Relaxed structures: Ru4Rh5

One point defect at a time was put into Ru4Rh5: Rh vacancy (next to 6 Rh and 6 Ru); O interstitial. The perfect cell has 27 atoms. Its lattice was held, and the atoms relaxed.

Ru4Rh5 (I4/mmm), relaxed in PBEsol:
{"group": "I4/mmm", "cell": {"a": 8.009, "c": 3.77}, "sites": [["Rh", "2a", 0, 0, 0], ["Rh", "8h", 0.168, 0.168, 0.5], ["Ru", "8i", 0, 0.3392, 0]]}

A neutral Rh vacancy (next to 6 Rh and 6 Ru) in Ru4Rh5 (I4/mmm), 27-atom cell, relaxed in r2SCAN:
{"group": "Fmm2", "cell": {"a": 11.364, "b": 11.382, "c": 11.382}, "sites": [["Rh", "4a", 0, 0, 0.3338], ["Rh", "4a", 0, 0, 0.9991], ["Rh", "8c", 0, 0.1673, 0.5006], ["Rh", "8d", 0.1623, 0, 0.8289], ["Rh", "8d", 0.1663, 0, 0.501], ["Rh", "8d", 0.1679, 0, 0.1687], ["Rh", "16e", 0.1668, 0.168, 0.9995], ["Ru", "8c", 0, 0.1695, 0.1704], ["Ru", "8c", 0, 0.1716, 0.8327], ["Ru", "16e", 0.1672, 0.1701, 0.3303], ["Ru", "16e", 0.1678, 0.1708, 0.6688]]}

A neutral Rh vacancy (next to 6 Rh and 6 Ru) in Ru4Rh5 (I4/mmm), 27-atom cell, relaxed in PBEsol:
{"group": "Fmm2", "cell": {"a": 11.31, "b": 11.326, "c": 11.326}, "sites": [["Rh", "4a", 0, 0, 0.3338], ["Rh", "4a", 0, 0, 0.9991], ["Rh", "8c", 0, 0.1673, 0.5006], ["Rh", "8d", 0.1629, 0, 0.8293], ["Rh", "8d", 0.1664, 0, 0.5008], ["Rh", "8d", 0.1678, 0, 0.1684], ["Rh", "16e", 0.1668, 0.168, 0.9996], ["Ru", "8c", 0, 0.1692, 0.17], ["Ru", "8c", 0, 0.1709, 0.8325], ["Ru", "16e", 0.1672, 0.1697, 0.3307], ["Ru", "16e", 0.1676, 0.1703, 0.6687]]}

A neutral O interstitial in Ru4Rh5 (I4/mmm), 27-atom cell, relaxed in r2SCAN:
{"group": "Fmm2", "cell": {"a": 11.364, "b": 11.382, "c": 11.382}, "sites": [["O", "4a", 0, 0, 0.5077], ["Rh", "4a", 0, 0, 0.0041], ["Rh", "4a", 0, 0, 0.3285], ["Rh", "4a", 0, 0, 0.6866], ["Rh", "8c", 0, 0.168, 0.1724], ["Rh", "8d", 0.1665, 0, 0.8407], ["Rh", "8d", 0.1667, 0, 0.1729], ["Rh", "8d", 0.1795, 0, 0.5053], ["Rh", "16e", 0.1674, 0.1695, 0.6732], ["Ru", "8c", 0, 0.1713, 0.8417], ["Ru", "8c", 0, 0.18, 0.5053], ["Ru", "16e", 0.1676, 0.1708, 0.0012], ["Ru", "16e", 0.1677, 0.1714, 0.3413]]}

A neutral O interstitial in Ru4Rh5 (I4/mmm), 27-atom cell, relaxed in PBEsol:
{"group": "Fmm2", "cell": {"a": 11.31, "b": 11.326, "c": 11.326}, "sites": [["O", "4a", 0, 0, 0.5073], ["Rh", "4a", 0, 0, 0.0043], ["Rh", "4a", 0, 0, 0.3286], ["Rh", "4a", 0, 0, 0.6859], ["Rh", "8c", 0, 0.1681, 0.1724], ["Rh", "8d", 0.1665, 0, 0.8406], ["Rh", "8d", 0.1667, 0, 0.1729], ["Rh", "8d", 0.1792, 0, 0.5054], ["Rh", "16e", 0.1675, 0.1693, 0.6733], ["Ru", "8c", 0, 0.1709, 0.8415], ["Ru", "8c", 0, 0.1792, 0.5052], ["Ru", "16e", 0.1674, 0.1706, 0.0018], ["Ru", "16e", 0.1679, 0.1711, 0.341]]}
